Relaxed structures: SnZnSeTe

One point defect at a time was put into SnZnSeTe: Zn vacancy; Se vacancy; Te vacancy. The perfect cell has 36 atoms. Its lattice was held, and the atoms relaxed.

SnZnSeTe (Cm), relaxed in r2SCAN+rVV10:
{"group": "Cm", "cell": {"a": 12.096, "b": 4.195, "c": 4.444, "beta": 109.81}, "sites": [["Se", "2a", 0.1571, 0.5, 0.7329], ["Sn", "2a", 0.1146, 0, 0.0839], ["Te", "2a", 0.3637, 0, 0.4091], ["Zn", "2a", 0.3646, 0.5, 0.774]]}

SnZnSeTe (Cm), relaxed in rVV10:
{"group": "Cm", "cell": {"a": 12.543, "b": 4.301, "c": 4.494, "beta": 109.47}, "sites": [["Se", "2a", 0.1562, 0.5, 0.7352], ["Sn", "2a", 0.119, 0, 0.1057], ["Te", "2a", 0.3692, 0, 0.4102], ["Zn", "2a", 0.3556, 0.5, 0.7489]]}

A neutral Zn vacancy in SnZnSeTe (Cm), 36-atom cell, relaxed in r2SCAN+rVV10:
35
Lattice="2.6708 6.2929 8.2102 2.6708 -6.2929 8.2102 7.9246 6.2929 -4.042" pbc="T T T"
Zn 4.528 2.195 0.031
Sn 1.15 0 0.625
Sn 7.333 6.293 0.636
Sn 7.292 2.116 0.721
Te 3.889 4.278 1.514
Se 7.052 4.247 2.464
Zn 9.263 3.727 3.456
Zn 9.263 8.859 3.456
Zn 2.828 -2.178 3.949
Zn 2.828 2.178 3.949
Zn 8.916 0 4.135
Sn 5.599 -2.107 4.759
Sn 5.599 2.107 4.759
Te 8.796 6.293 4.85
Sn 5.701 6.293 4.877
Te 2.217 0 5.306
Te 2.154 4.236 5.446
Te 8.372 2.191 5.472
Te 8.372 10.395 5.472
Se 10.872 6.293 6.411
Se 5.384 0 6.536
Se 5.373 4.172 6.616
Zn 7.246 0 8.126
Zn 7.199 4.098 8.242
Sn 3.862 -2.182 8.787
Sn 3.862 2.182 8.787
Sn 9.963 4.177 8.931
Te 6.599 6.293 9.58
Te 6.559 2.015 9.724
Se 3.586 -4.193 10.616
Se 3.586 4.193 10.616
Se 9.723 2.045 10.674
Se 9.736 6.293 10.72
Te 4.825 2.057 13.656
Se 8.044 2.121 14.826

A neutral Zn vacancy in SnZnSeTe (Cm), 36-atom cell, relaxed in rVV10:
35
Lattice="2.8517 6.4512 8.3775 2.8517 -6.4512 8.3775 8.1471 6.4512 -4.0221" pbc="T T T"
Zn 4.562 2.249 0.077
Sn 1.278 0 0.583
Sn 7.656 6.451 0.681
Sn 7.606 2.166 0.775
Te 4.071 4.361 1.631
Se 7.313 4.365 2.594
Zn 9.532 3.756 3.616
Zn 9.532 9.146 3.616
Zn 2.824 -2.249 4.055
Zn 2.824 2.249 4.055
Zn 9.093 0 4.4
Sn 5.896 -2.164 4.863
Sn 5.896 2.164 4.863
Sn 6.095 6.451 4.957
Te 9.275 6.451 4.956
Te 2.419 0 5.413
Te 2.325 4.344 5.604
Te 8.736 2.263 5.726
Te 8.736 10.639 5.726
Se 5.618 0 6.716
Se 11.317 6.451 6.661
Se 5.613 4.298 6.754
Zn 7.442 0 8.403
Zn 7.414 4.203 8.455
Sn 4.153 -2.218 8.954
Sn 4.153 2.218 8.954
Sn 10.458 4.286 9.153
Te 6.988 6.451 9.83
Te 6.923 2.09 10.009
Se 3.797 -4.296 10.813
Se 3.797 4.296 10.813
Se 10.165 2.086 10.971
Se 10.181 6.451 11.014
Te 5.177 2.107 13.981
Se 8.464 2.153 15.131

A neutral Se vacancy in SnZnSeTe (Cm), 36-atom cell, relaxed in r2SCAN+rVV10:
35
Lattice="2.6708 6.2929 8.2102 2.6708 -6.2929 8.2102 7.9246 6.2929 -4.042" pbc="T T T"
Zn 4.378 1.892 0.192
Sn 7.357 2.417 0.206
Sn 7.274 6.293 0.616
Te 3.877 4.23 1.31
Se 7.031 4.203 2.327
Zn 8.893 4.19 3.942
Zn 8.893 8.396 3.942
Zn 9.536 0 4.031
Zn 2.729 -2.216 4.07
Zn 2.729 2.216 4.07
Sn 5.466 -2.152 4.79
Sn 5.466 2.152 4.79
Sn 5.506 6.293 4.796
Te 8.249 1.999 5.266
Te 8.249 10.587 5.266
Te 2.125 0 5.388
Te 8.301 6.293 5.421
Te 1.998 4.325 5.503
Se 5.263 0 6.499
Se 5.327 4.281 6.664
Se 5.327 8.305 6.664
Zn 7.27 0 7.929
Sn 10.028 3.876 8.416
Zn 7.049 4.401 8.403
Sn 4.157 6.293 8.749
Sn 3.773 -2.082 8.762
Sn 3.773 2.082 8.762
Te 6.548 2.063 9.52
Te 8.075 6.293 9.921
Se 9.701 2.09 10.537
Se 3.632 -4.158 10.595
Se 3.53 0 10.556
Se 3.632 4.158 10.595
Zn 5.444 0 12.104
Te 4.668 1.968 13.714

A neutral Se vacancy in SnZnSeTe (Cm), 36-atom cell, relaxed in rVV10:
35
Lattice="2.8517 6.4512 8.3775 2.8517 -6.4512 8.3775 8.1471 6.4512 -4.0221" pbc="T T T"
Zn 4.458 1.969 0.218
Sn 7.583 6.451 0.669
Te 4.051 4.331 1.417
Se 7.272 4.299 2.45
Zn 9.103 4.28 4.141
Zn 9.103 8.623 4.141
Zn 2.775 -2.24 4.151
Zn 2.775 2.24 4.151
Zn 9.944 0 4.291
Sn 5.769 -2.198 4.878
Sn 5.769 2.198 4.878
Sn 5.825 6.451 4.86
Te 2.294 0 5.539
Te 8.616 2.056 5.52
Te 8.616 10.847 5.52
Te 8.687 6.451 5.632
Te 2.204 4.397 5.654
Se 5.508 0 6.657
Se 5.579 4.38 6.803
Zn 7.496 0 8.185
Zn 7.31 4.482 8.595
Sn 10.544 4.038 8.693
Sn 10.544 8.865 8.693
Sn 4.068 -2.133 8.903
Sn 4.068 2.133 8.903
Sn 4.419 6.451 8.898
Te 6.903 2.12 9.795
Te 8.381 6.451 10.072
Se 3.857 -4.276 10.79
Se 3.749 0 10.774
Se 10.123 2.152 10.828
Se 3.857 4.276 10.79
Zn 5.626 0 12.406
Te 5.056 2.054 14.032
Se 8.431 2.071 15.181

A neutral Te vacancy in SnZnSeTe (Cm), 36-atom cell, relaxed in r2SCAN+rVV10:
35
Lattice="2.6708 6.2929 8.2102 2.6708 -6.2929 8.2102 7.9246 6.2929 -4.042" pbc="T T T"
Zn 4.881 2.739 -0.697
Sn 7.287 6.293 0.649
Sn 7.284 2.072 0.706
Te 3.91 4.096 1.374
Se 7.058 4.191 2.457
Zn 9.458 0 3.723
Zn 2.722 -2.12 3.97
Zn 2.722 2.12 3.97
Zn 8.972 4.192 3.995
Zn 8.972 8.394 3.995
Sn 5.495 -2.113 4.796
Sn 5.495 2.113 4.796
Sn 5.562 6.293 4.785
Te 2.138 0 5.44
Te 8.307 2.06 5.434
Te 8.307 10.526 5.434
Te 2.139 4.2 5.467
Te 8.343 6.293 5.488
Se 5.297 0 6.586
Se 5.336 4.228 6.607
Zn 7.552 3.554 7.513
Zn 7.128 0 8.232
Sn 4.103 6.293 8.735
Sn 3.791 -2.145 8.863
Sn 3.791 2.145 8.863
Sn 9.954 4.221 8.917
Te 6.581 2.197 9.585
Se 3.549 -4.241 10.597
Se 3.599 0 10.621
Se 3.549 4.241 10.597
Se 9.729 2.102 10.667
Se 9.727 6.293 10.714
Zn 5.473 0 12.193
Te 4.81 2.093 13.677
Se 8.007 2.065 14.817

A neutral Te vacancy in SnZnSeTe (Cm), 36-atom cell, relaxed in rVV10:
35
Lattice="2.8517 6.4512 8.3775 2.8517 -6.4512 8.3775 8.1471 6.4512 -4.0221" pbc="T T T"
Zn 4.913 2.849 -0.658
Sn 7.629 6.451 0.699
Sn 7.609 2.106 0.776
Te 4.094 4.182 1.513
Se 7.327 4.297 2.573
Zn 2.738 -2.156 4.043
Zn 2.738 2.156 4.043
Zn 9.191 4.297 4.207
Zn 9.191 8.605 4.207
Sn 5.83 -2.148 4.881
Sn 5.83 2.148 4.881
Sn 5.885 6.451 4.87
Te 2.347 0 5.569
Te 2.339 4.279 5.594
Te 8.703 2.118 5.68
Te 8.738 6.451 5.731
Te 8.703 10.784 5.68
Se 5.554 0 6.762
Se 5.564 4.338 6.762
Zn 7.764 3.602 7.72
Zn 7.311 0 8.53
Sn 4.319 6.451 8.88
Sn 4.087 -2.196 9
Sn 4.087 2.196 9
Sn 10.461 4.346 9.154
Te 6.946 2.269 9.891
Se 3.756 -4.361 10.782
Se 3.824 0 10.83
Se 3.756 4.361 10.782
Se 10.178 2.154 10.951
Se 10.218 6.451 11.039
Zn 12.682 6.451 12.235
Zn 5.665 0 12.482
Te 5.191 2.172 13.971
Se 8.416 2.113 15.14
